Computed properties of Ta2Co2AlBi (I-42d)

This crystal was modelled from Ta2Co2AlSb (I-42d) by replacing Sb by Bi.

HSE06: hybrid DFT (VASP), gave the structure
r2SCAN: meta-GGA DFT (VASP), relaxed for itself
LDA+U: plane-wave DFT (VASP; U = 3.32 eV on Co d), at the HSE06 geometry
SevenNet-0: machine-learned potential, relaxed for itself

Computing times, on virtual CPUs of a shared Intel Xeon server
Method | k-points | One run
HSE06 (VASP) | 3×3×3 | 13 min on 16 CPUs
r2SCAN (VASP) | 6×6×6 | 3.7 min on 8 CPUs
LDA+U (VASP) | 6×6×6 | 3.8 min on 1 CPU
r2SCAN+rVV10 (VASP) | 6×6×6 | 10 min on 4 CPUs
DD-PBE0 (VASP) | 3×3×3 | 8.7 min on 16 CPUs
SevenNet-0 | n/a | under 1 s on 1 CPU
One run is the wall time to compute the 12-atom cell from scratch, at fixed geometry with those k-points, plus any analysis of its bands, orbitals and charges, which differs between methods. One run of DD-PBE0 (VASP) leaves out the run for its permittivity. Semilocal runs correct the energies, forces and stresses of HSE06 (VASP) for a coarse k-mesh, and a single run's time leaves them out.

The properties listed below are for a state with no moment on Co. Spin-orbit coupling is left out of the properties listed below, though the crystal holds Bi. The HSE06 k-mesh is coarse, which can put its gap about 0.05 eV off.

The crystal is tetragonal (I-42d). Its primitive cell in extended XYZ format, in Å:
12
Lattice="-2.9266 2.9266 5.8449 2.9266 -2.9266 5.8449 2.9266 2.9266 -5.8449" pbc="T T T"
Al 0 2.927 2.922
Al 0 0 0
Co 1.463 1.537 4.384
Co 1.537 -1.463 7.306
Co 1.463 1.39 -1.461
Co 1.39 4.39 1.461
Bi 2.927 0 2.922
Bi 0 0 5.845
Ta 0 2.927 5.737
Ta 0 2.927 0.107
Ta 0 0 8.875
Ta 0 0 2.815

Property | Method and value
Band gap (eV) | HSE06 gives 1.39, r2SCAN gives 1.11, LDA+U gives 0.79
Formation energy (eV/atom) | HSE06 gives −0.063, r2SCAN gives −0.138, SevenNet-0 gives −0.112
Volume per atom (Å³) | HSE06 gives 16.69, r2SCAN gives 16.99, SevenNet-0 gives 17.34
Bulk modulus (GPa) | SevenNet-0 gives 146
Harmonic-mean electron mass (m_e) | r2SCAN gives 0.970

In HSE06 the gap is direct; the conduction edge is mainly Co d and Ta d. VdW-DF2 in the program VASP disagrees on the volume per atom, giving 18.56 Å³.

At 0 K, SevenNet-0 finds no imaginary vibration at the zone centre.